Relaxed structures: ZrCl3

The amount of Hf in ZrCl3 was varied, by putting it in place of one Zr atom in cells of 24 and 16 atoms. In each cell the atoms and the lattice relaxed.

ZrCl3 (P63/mcm), relaxed in PBE+D3(BJ) (VASP):
{"group": "P6_3/mcm", "cell": {"a": 6.313, "c": 6.01}, "sites": [["Cl", "6g", 0, 0.3251, 0.25], ["Zr", "2b", 0, 0, 0]]}

ZrCl3 (P63/mcm), relaxed in vdW-DF-cx (SIESTA):
{"group": "P6_3/mcm", "cell": {"a": 6.307, "c": 5.987}, "sites": [["Cl", "6g", 0, 0.3252, 0.25], ["Zr", "2b", 0, 0, 0]]}

Hf substituting for Zr in ZrCl3 (P63/mcm), 16.7% Hf, relaxed in r2SCAN+D3(BJ) (VASP):
{"group": "R-3m", "cell": {"a": 10.978, "c": 17.98}, "sites": [["Cl", "18h", 0.107, 0.2141, 0.5809], ["Cl", "18h", 0.108, 0.2161, 0.2504], ["Cl", "18h", 0.1081, 0.2162, 0.9164], ["Hf", "3b", 0, 0, 0.5], ["Zr", "3a", 0, 0, 0], ["Zr", "6c", 0, 0, 0.1669], ["Zr", "6c", 0, 0, 0.3335]]}

Hf substituting for Zr in ZrCl3 (P63/mcm), 16.7% Hf, relaxed in PBE+D3(BJ) (VASP):
{"group": "R-3m", "cell": {"a": 10.972, "c": 17.993}, "sites": [["Cl", "18h", 0.1071, 0.2143, 0.5813], ["Cl", "18h", 0.1082, 0.2164, 0.2503], ["Cl", "18h", 0.1082, 0.2164, 0.9166], ["Hf", "3b", 0, 0, 0.5], ["Zr", "3a", 0, 0, 0], ["Zr", "6c", 0, 0, 0.1668], ["Zr", "6c", 0, 0, 0.3331]]}

Hf substituting for Zr in ZrCl3 (P63/mcm), 16.7% Hf, relaxed in vdW-DF-cx (SIESTA):
{"group": "R-3m", "cell": {"a": 10.945, "c": 17.93}, "sites": [["Cl", "18h", 0.1074, 0.2148, 0.5813], ["Cl", "18h", 0.1084, 0.2167, 0.2504], ["Cl", "18h", 0.1084, 0.2167, 0.9165], ["Hf", "3b", 0, 0, 0.5], ["Zr", "3a", 0, 0, 0], ["Zr", "6c", 0, 0, 0.1668], ["Zr", "6c", 0, 0, 0.3333]]}

Hf substituting for Zr in ZrCl3 (P63/mcm), 25% Hf, relaxed in r2SCAN+D3(BJ) (VASP):
{"group": "P-31m", "cell": {"a": 6.334, "c": 11.986}, "sites": [["Cl", "6k", 0, 0.3212, 0.8788], ["Cl", "6k", 0, 0.3246, 0.3749], ["Hf", "1a", 0, 0, 0], ["Zr", "1b", 0, 0, 0.5], ["Zr", "2e", 0, 0, 0.2503]]}

Hf substituting for Zr in ZrCl3 (P63/mcm), 25% Hf, relaxed in PBE+D3(BJ) (VASP):
{"group": "P-31m", "cell": {"a": 6.329, "c": 11.984}, "sites": [["Cl", "6k", 0, 0.3215, 0.8781], ["Cl", "6k", 0, 0.3257, 0.3748], ["Hf", "1a", 0, 0, 0], ["Zr", "1b", 0, 0, 0.5], ["Zr", "2e", 0, 0, 0.2514]]}

Hf substituting for Zr in ZrCl3 (P63/mcm), 25% Hf, relaxed in vdW-DF-cx (SIESTA):
{"group": "P-31m", "cell": {"a": 6.307, "c": 11.936}, "sites": [["Cl", "6k", 0, 0.3226, 0.878], ["Cl", "6k", 0, 0.3265, 0.3747], ["Hf", "1a", 0, 0, 0], ["Zr", "1b", 0, 0, 0.5], ["Zr", "2e", 0, 0, 0.2511]]}
